Computed properties of MnFe7Pt3Ni3 (P4mm)

The starting structure is that of NiFe (P4/mmm), with 3/7 of the Ni replaced by Pt and 1/7 of the Ni replaced by Mn in one ordered arrangement.

Method
Structure relaxed by PBEsol in a DFT program. Relaxed separately: the machine-learned potential SevenNet-0, r2SCAN and the hybrid HSE06.

Computing times, on virtual CPUs of a shared AMD EPYC server
Method | k-points | One run
PBEsol | 12×12×1 | 60 s on 2 CPUs
r2SCAN | 12×12×1 | 47 s on 2 CPUs
HSE06 | 11×11×1 | 3.7 min on 12 CPUs
SevenNet-0 | n/a | under 1 s on 1 CPU
One run is the wall time to compute the 14-atom cell from scratch, at fixed geometry with those k-points, plus any analysis of its bands, orbitals and charges, which differs between methods.

The formation energy's elemental references include antiferromagnetic fcc Mn. HSE06 tends to make a metal's bands too wide and its moments too large, so a GGA is often nearer to measurement. The density of states is a broadened average over interpolated bands, and can be 20% or more from the value at the Fermi level itself. The spins were started parallel, and another order may lie lower. The k-mesh alone can make changes of about 3% in the density of states, so its trend here is hardly resolved.

Structure
The crystal is tetragonal, P4mm (No. 99), with a = 2.617 Å, c = 24.865 Å. Its sites are Mn 1b (1/2, 1/2, 0.4920); Fe 1a (0, 0, 0.0030), 1a (0, 0, 0.1365), 1a (0, 0, 0.2895), 1a (0, 0, 0.4216), 1a (0, 0, 0.5633), 1a (0, 0, 0.7163), 1a (0, 0, 0.8695); Ni 1b (1/2, 1/2, 0.0695), 1b (1/2, 1/2, 0.3574), 1b (1/2, 1/2, 0.9366); Pt 1b (1/2, 1/2, 0.2130), 1b (1/2, 1/2, 0.6388), 1b (1/2, 1/2, 0.7929).

Properties
Property | Method and value
Formation energy (eV/atom) | PBEsol gives −0.021, SevenNet-0 gives −0.072, r2SCAN gives −0.148, HSE06 gives −0.282
Density of states within 0.4 eV of E_F (states/eV per atom) | PBEsol gives 0.97, r2SCAN gives 0.66, HSE06 gives 0.41

Stability
At 0 K, PBEsol finds it unstable against strain, though r2SCAN finds no imaginary vibration at the zone centre.